Relaxed structures: SnGeSeTe

Superlattices of SnGeSeTe and SnGeSTe were built with (11-20) interfaces. Each has n planes of Se and then n of S, and n was varied. Each stands free: its atoms and lattice relaxed, so the two kinds of layer share one in-plane lattice. The two pure crystals are given unstrained, in the same structure.

SnGeSeTe (R3m), relaxed in revTPSS (VASP):
{"group": "R3m", "cell": {"a": 4.206, "c": 21.141}, "sites": [["Ge", "3a", 0, 0, 0.015], ["Se", "3a", 0, 0, 0.7667], ["Sn", "3a", 0, 0, 0.5046], ["Te", "3a", 0, 0, 0.2767]]}

Sn2Ge2SeSTe2 (Pm), 1 + 1 superlattice, relaxed in HSE06 (VASP):
{"group": "Pm", "cell": {"a": 7.207, "b": 4.162, "c": 7.646, "beta": 108.36}, "sites": [["Ge", "1a", 0.5059, 0, 0.0029], ["Ge", "1b", 0.0097, 0.5, 0.0014], ["S", "1a", 0.7493, 0, 0.7221], ["Se", "1b", 0.2518, 0.5, 0.7384], ["Sn", "1a", 0.0106, 0, 0.5377], ["Sn", "1b", 0.5297, 0.5, 0.5412], ["Te", "1a", 0.2424, 0, 0.2057], ["Te", "1b", 0.7427, 0.5, 0.2085]]}

Sn2Ge2SeSTe2 (Pm), 1 + 1 superlattice, relaxed in PBEsol (VASP):
{"group": "Pm", "cell": {"a": 7.185, "b": 4.147, "c": 7.319, "beta": 109.1}, "sites": [["Ge", "1a", 0.5024, 0, 0.9915], ["Ge", "1b", 0.0063, 0.5, 0.9908], ["S", "1a", 0.7537, 0, 0.7381], ["Se", "1b", 0.2545, 0.5, 0.7453], ["Sn", "1a", 0.0066, 0, 0.53], ["Sn", "1b", 0.5296, 0.5, 0.5366], ["Te", "1a", 0.2446, 0, 0.2137], ["Te", "1b", 0.7443, 0.5, 0.2121]]}

Sn2Ge2SeSTe2 (Pm), 1 + 1 superlattice, relaxed in r2SCAN (VASP):
{"group": "Pm", "cell": {"a": 7.219, "b": 4.168, "c": 7.729, "beta": 108.15}, "sites": [["Ge", "1a", 0.5072, 0, 0.0063], ["Ge", "1b", 0.0112, 0.5, 0.0048], ["S", "1a", 0.7478, 0, 0.7186], ["Se", "1b", 0.2503, 0.5, 0.7349], ["Sn", "1a", 0.0116, 0, 0.5387], ["Sn", "1b", 0.5299, 0.5, 0.5421], ["Te", "1a", 0.2419, 0, 0.2054], ["Te", "1b", 0.7421, 0.5, 0.2073]]}

Sn2Ge2SeSTe2 (Pm), 1 + 1 superlattice, relaxed in revTPSS (VASP):
{"group": "Pm", "cell": {"a": 7.233, "b": 4.174, "c": 7.397, "beta": 109.02}, "sites": [["Ge", "1a", 0.5027, 0, 0.9938], ["Ge", "1b", 0.0076, 0.5, 0.993], ["S", "1a", 0.7529, 0, 0.7355], ["Se", "1b", 0.2535, 0.5, 0.7427], ["Sn", "1a", 0.0068, 0, 0.5311], ["Sn", "1b", 0.5305, 0.5, 0.5376], ["Te", "1a", 0.2443, 0, 0.2129], ["Te", "1b", 0.7437, 0.5, 0.2114]]}

Sn2Ge2SeSTe2 (Pc), 2 + 2 superlattice, relaxed in PBEsol (VASP):
{"group": "Pc", "cell": {"a": 7.317, "b": 8.292, "c": 7.183, "beta": 109.03}, "sites": [["Ge", "2a", 0.9909, 0.3741, 0.0052], ["Ge", "2a", 0.9914, 0.124, 0.5048], ["S", "2a", 0.7385, 0.3762, 0.2512], ["Se", "2a", 0.7448, 0.1259, 0.7551], ["Sn", "2a", 0.5303, 0.1329, 0.0238], ["Sn", "2a", 0.5361, 0.3825, 0.5138], ["Te", "2a", 0.2128, 0.3747, 0.7436], ["Te", "2a", 0.2131, 0.1249, 0.2444]]}

Sn2Ge2SeSTe2 (Pc), 2 + 2 superlattice, relaxed in r2SCAN (VASP):
{"group": "Pc", "cell": {"a": 7.729, "b": 8.341, "c": 7.217, "beta": 108.14}, "sites": [["Ge", "2a", 0.0049, 0.1228, 0.5107], ["Ge", "2a", 0.0065, 0.3727, 0.0079], ["S", "2a", 0.719, 0.3772, 0.2443], ["Se", "2a", 0.7342, 0.1271, 0.753], ["Sn", "2a", 0.5393, 0.1323, 0.0262], ["Sn", "2a", 0.5413, 0.3818, 0.5152], ["Te", "2a", 0.2055, 0.1245, 0.2418], ["Te", "2a", 0.2074, 0.3742, 0.7428]]}

SnGeSTe (R3m), relaxed in HSE06 (VASP):
{"group": "R3m", "cell": {"a": 4.125, "c": 21.577}, "sites": [["Ge", "3a", 0, 0, 0.0145], ["S", "3a", 0, 0, 0.7712], ["Sn", "3a", 0, 0, 0.4989], ["Te", "3a", 0, 0, 0.2784]]}
